Relaxed structures: GeBi2Te4

In a sheet of GeBi2Te4, every Bi atom was replaced by Sc, Ga or Sb. Each began in the structure of GeBi2Te4, and the atoms and the in-plane lattice relaxed within its symmetry.

A sheet of GeSc2Te4, relaxed in PBE (GPAW):
7
Lattice="4.1757 0 0 -2.0879 3.6163 0 0 0 23.4067" pbc="T T F"
Te 0 0 6.512
Sc 0 2.411 8.021
Te 2.088 1.205 9.945
Ge 0 0 11.703
Te 0 2.411 13.461
Sc 2.088 1.205 15.386
Te 0 0 16.895

A sheet of GeGa2Te4, unstable to distortion according to a learned potential, relaxed in PBE (GPAW):
7
Lattice="4.0835 0 0 -2.0417 3.5364 0 0 0 23.1101" pbc="T T F"
Te 0 0 6.482
Ga 0 2.358 7.859
Te 2.042 1.179 9.84
Ge 0 0 11.555
Te 0 2.358 13.27
Ga 2.042 1.179 15.251
Te 0 0 16.628
